Crystal record: HfCr6P4 (P-6m2)

The starting structure is a calculated one, made by putting other elements into a structure from the Materials Project or the Crystallography Open Database and relaxing it with the learned potential PET-OMat.

How was it computed?
Structure relaxed by r2SCAN in a DFT program. Relaxed separately: the hybrid HSE06 and PBEsol.

Computing times, on virtual CPUs of a shared AMD EPYC server
Method | k-points | One run
r2SCAN | 5×5×10 | 51 s on 1 CPU
PBEsol | 5×5×10 | 31 s on 1 CPU
r2SCAN (second run) | 5×5×10 | 34 s on 1 CPU
HSE06 | 5×5×10 | 71 s on 6 CPUs
PBEsol+DMFT (w2dynamics) | 10×6×6 | not given
One run is the wall time to compute the 11-atom cell from scratch, at fixed geometry with those k-points, plus any analysis of its bands, orbitals and charges, which differs between methods. DMFT's k-points and times are for primitive cells, which can have fewer atoms, and one run covers its bands and all the iterations of its loop.

The properties listed below are for a state with no moment on Cr. The formation energy's elemental references include orthorhombic P. HSE06 tends to make a metal's bands too wide and its moments too large, so a GGA is often nearer to measurement. The density of states is a broadened average over interpolated bands, and can be 20% or more from the value at the Fermi level itself.

What does the calculation predict?
Formation energy (eV/atom): r2SCAN gives −0.440, HSE06 gives −0.033, PBEsol gives −0.647
Volume per atom (Å³): r2SCAN gives 12.28, HSE06 gives 12.02, PBEsol gives 12.10
Bulk modulus (GPa): r2SCAN gives 233, HSE06 gives 250, PBEsol gives 239
Density of states within 0.4 eV of E_F (states/eV per atom): r2SCAN gives 0.96, HSE06 gives 0.62, PBEsol gives 1.05

It has no band gap in r2SCAN, and the states at the Fermi level are mainly Cr d. It has none in HSE06 either. Dynamical mean-field theory (PBEsol+DMFT in w2dynamics; U = 4.5 eV and J = 0.7 eV on Cr d; a static U of 2 eV on P p) describes the paramagnet at 600 K. Such results depend on U and J, and some true Mott insulators stay metals. The paramagnet is a Fermi liquid. It has a mass enhancement of 1.6 and unscreened d moments of up to 0.8 μB.

What is known of its stability?
At 0 K, PBEsol finds no imaginary vibration at the zone centre, though HSE06 finds it unstable, with imaginary vibration at the zone centre (down to 60i cm⁻¹).

Where are the atoms?
data_HfCr6P4
_symmetry_space_group_name_H-M 'P-6m2'
_symmetry_Int_Tables_number 187
_cell_length_a 7.025
_cell_length_b 7.025
_cell_length_c 3.16
_cell_angle_alpha 90
_cell_angle_beta 90
_cell_angle_gamma 120
loop_
_atom_site_label
_atom_site_fract_x
_atom_site_fract_y
_atom_site_fract_z
P1 0 0 0
P2 0.0312 0.5156 0.5
Cr1 0.2041 0.4082 0
Cr2 0.2677 0.1339 0.5
Hf1 0.6667 0.3333 0